Relaxed structures: RbTlS

Films of RbTlS with (110) faces were cut to different thicknesses. Each has the bulk's composition, and bare surfaces. Indices refer to the conventional cell of the ordered crystal (C2/m). The in-plane lattice was held at the bulk's, and all atoms relaxed.

RbTlS (C2/m), relaxed in PBEsol:
{"group": "C2/m", "cell": {"a": 12.471, "b": 4.49, "c": 7.719, "beta": 107.38}, "sites": [["Rb", "4i", 0.1157, 0, 0.3212], ["S", "4i", 0.2142, 0, 0.7606], ["Tl", "4i", 0.1213, 0.5, 0.8974]]}

The (110) surface of RbTlS (C2/m), 4.2 Å film, relaxed in PBEsol:
6
Lattice="7.7195 0.0004 0 -1.8631 6.3587 0 0 0 16.1816" pbc="T T F"
Tl 7.208 1.561 6.266
Rb 3.544 3.548 7.319
S 5.141 0.522 7.725
S 0.715 2.666 8.456
Rb 0.45 5.999 8.863
Tl 6.367 1.628 9.916

The (110) surface of RbTlS (C2/m), 8.4 Å film, relaxed in PBEsol:
12
Lattice="7.7195 0.0004 0 -1.8631 6.3587 0 0 0 20.3821" pbc="T T F"
Tl 6.405 1.658 6.345
Rb 3.545 3.944 7.483
S 0.622 2.909 7.665
Rb 0.075 6.294 8.58
S 5.067 0.88 8.678
Tl 6.888 2.638 9.934
Tl 4.825 5.324 10.448
S 0.789 0.723 11.704
Rb 3.918 1.668 11.802
S 3.371 5.053 12.717
Rb 0.448 4.018 12.899
Tl 5.308 6.304 14.037

The (110) surface of RbTlS (C2/m), 12.6 Å film, relaxed in PBEsol:
18
Lattice="7.7195 0.0004 0 -1.8631 6.3587 0 0 0 24.5826" pbc="T T F"
Tl 6.485 1.618 6.412
Rb 3.619 3.9 7.584
S 0.661 2.922 7.737
Rb 0.085 6.221 8.409
S 5.142 0.781 8.711
Tl 6.935 2.624 10.045
Tl 4.505 5.295 10.738
S 0.776 0.572 11.355
Rb 3.711 1.833 11.56
Rb 0.282 4.544 13.023
S 3.217 5.804 13.228
Tl 7.208 1.082 13.844
Tl 4.777 3.753 14.537
S -1.149 5.595 15.872
Rb 3.908 0.156 16.174
S 3.332 3.454 16.845
Rb 0.374 2.477 16.999
Tl 5.228 4.759 18.171

The (110) surface of RbTlS (C2/m), 16.8 Å film, relaxed in PBEsol:
24
Lattice="7.7195 0.0004 0 -1.8631 6.3587 0 0 0 28.7831" pbc="T T F"
Tl 6.373 1.755 6.359
Rb 3.535 4.031 7.569
S 0.578 3.044 7.663
Rb 1.885 0.015 8.424
S 5.073 0.908 8.687
Tl 6.872 2.736 9.963
Tl 4.58 5.421 10.666
S 0.775 0.772 11.411
Rb 3.775 1.913 11.675
Rb 0.227 4.502 12.852
S 3.235 5.619 13.154
Tl 7.121 1.062 13.913
Tl 4.592 3.73 14.87
S -1.106 5.531 15.629
Rb 3.766 0.289 15.931
Rb 0.218 2.878 17.108
S 3.218 4.019 17.372
Tl 5.27 5.729 18.117
Tl 4.84 2.055 18.82
S -1.08 3.883 20.096
Rb 2.108 4.776 20.359
S 3.415 1.747 21.121
Rb 0.458 0.76 21.215
Tl 5.339 3.037 22.424
